Relaxed structures: W3ReS6Se2

Sheets with different numbers of (100) layers were taken from layered W3ReS6Se2, stacked as in the bulk. Indices refer to the conventional cell of the ordered crystal (Cm). Each sheet stands free in vacuum, and its atoms and in-plane lattice relaxed.

A sheet of W3ReS6Se2 (Cm), 1 layer, relaxed in PBE+D3(BJ) (VASP):
12
Lattice="10.9223 0 0 0 3.174 0 0 0 16.3863" pbc="T T F"
Se 1.845 0 6.44
Se 9.986 1.587 6.528
S 7.243 0 6.745
S 4.557 1.587 6.721
W 3.615 0 8.274
W 9.088 0 8.292
Re 0.916 1.587 8.26
W 6.353 1.587 8.328
S 1.768 0 9.817
S 10.032 1.587 9.824
S 7.28 0 9.896
S 4.499 1.587 9.872

A sheet of W3ReS6Se2 (Cm), 2 layers, relaxed in PBE+D3(BJ) (VASP):
24
Lattice="10.944 0 0 0 3.1677 0 0 0 22.5434" pbc="T T F"
Se 1.839 0 6.49
Se 10.001 1.584 6.49
S 7.259 0 6.733
S 4.573 1.584 6.711
Re 0.865 1.584 8.243
W 3.666 0 8.283
W 9.111 0 8.273
W 6.368 1.584 8.317
S 1.777 0 9.792
S 10.03 1.584 9.825
S 7.306 0 9.882
S 4.532 1.584 9.882
Se 2.729 1.584 12.64
Se 10.9 0 12.692
S 5.466 0 12.874
S 8.162 1.584 12.893
Re 1.79 0 14.434
W 4.545 1.584 14.439
W 7.266 0 14.477
W 9.995 1.584 14.458
S 5.422 0 16.033
S 10.938 0 15.999
S 2.683 1.584 15.969
S 8.184 1.584 16.051
